Relaxed structures: AuCu2GeTe4

Biaxial strain was applied to AuCu2GeTe4 in the (001) plane. Positive strain is tensile. Indices refer to the conventional cell of the ordered crystal (I-42m). The atoms and the rest of the lattice relaxed, so that the only stress is the imposed one.

AuCu2GeTe4 (I-42m), relaxed in PBEsol (VASP):
{"group": "I-42m", "cell": {"a": 6.009, "c": 11.886}, "sites": [["Au", "2a", 0, 0, 0], ["Cu", "4d", 0, 0.5, 0.25], ["Ge", "2b", 0, 0, 0.5], ["Te", "8i", 0.2477, 0.2477, 0.635]]}

AuCu2GeTe4 (I-42m), +1% biaxial strain in the (001) plane, relaxed in r2SCAN (VASP):
{"group": "I-42m", "cell": {"a": 6.119, "c": 11.781}, "sites": [["Au", "2a", 0, 0, 0], ["Cu", "4d", 0, 0.5, 0.25], ["Ge", "2b", 0, 0, 0.5], ["Te", "8i", 0.2456, 0.2456, 0.6342]]}

AuCu2GeTe4 (I-42m), +1% biaxial strain in the (001) plane, relaxed in PBEsol (VASP):
{"group": "I-42m", "cell": {"a": 6.069, "c": 11.718}, "sites": [["Au", "2a", 0, 0, 0], ["Cu", "4d", 0, 0.5, 0.25], ["Ge", "2b", 0, 0, 0.5], ["Te", "8i", 0.2475, 0.2475, 0.6352]]}

AuCu2GeTe4 (I-42m), +2% biaxial strain in the (001) plane, relaxed in r2SCAN (VASP):
{"group": "I-42m", "cell": {"a": 6.18, "c": 11.615}, "sites": [["Au", "2a", 0, 0, 0], ["Cu", "4d", 0, 0.5, 0.25], ["Ge", "2b", 0, 0, 0.5], ["Te", "8i", 0.2453, 0.2453, 0.6344]]}

AuCu2GeTe4 (I-42m), +2% biaxial strain in the (001) plane, relaxed in PBEsol (VASP):
{"group": "I-42m", "cell": {"a": 6.129, "c": 11.548}, "sites": [["Au", "2a", 0, 0, 0], ["Cu", "4d", 0, 0.5, 0.25], ["Ge", "2b", 0, 0, 0.5], ["Te", "8i", 0.2473, 0.2473, 0.6354]]}

AuCu2GeTe4 (I-42m), +3% biaxial strain in the (001) plane, relaxed in r2SCAN (VASP):
{"group": "I-42m", "cell": {"a": 6.24, "c": 11.451}, "sites": [["Au", "2a", 0, 0, 0], ["Cu", "4d", 0, 0.5, 0.25], ["Ge", "2b", 0, 0, 0.5], ["Te", "8i", 0.245, 0.245, 0.6345]]}

AuCu2GeTe4 (I-42m), +3% biaxial strain in the (001) plane, relaxed in PBEsol (VASP):
{"group": "I-42m", "cell": {"a": 6.189, "c": 11.378}, "sites": [["Au", "2a", 0, 0, 0], ["Cu", "4d", 0, 0.5, 0.25], ["Ge", "2b", 0, 0, 0.5], ["Te", "8i", 0.2471, 0.2471, 0.6356]]}

AuCu2GeTe4 (I-42m), +3% biaxial strain in the (001) plane, other dimensions held, relaxed in r2SCAN (VASP):
{"group": "I-42m", "cell": {"a": 6.24, "c": 11.946}, "sites": [["Au", "2a", 0, 0, 0], ["Cu", "4d", 0, 0.5, 0.25], ["Ge", "2b", 0, 0, 0.5], ["Te", "8i", 0.2456, 0.2456, 0.6336]]}

AuCu2GeTe4 (I-42m), +3% biaxial strain in the (001) plane, other dimensions held, relaxed in PBEsol (VASP):
{"group": "I-42m", "cell": {"a": 6.189, "c": 11.886}, "sites": [["Au", "2a", 0, 0, 0], ["Cu", "4d", 0, 0.5, 0.25], ["Ge", "2b", 0, 0, 0.5], ["Te", "8i", 0.2479, 0.2479, 0.6348]]}
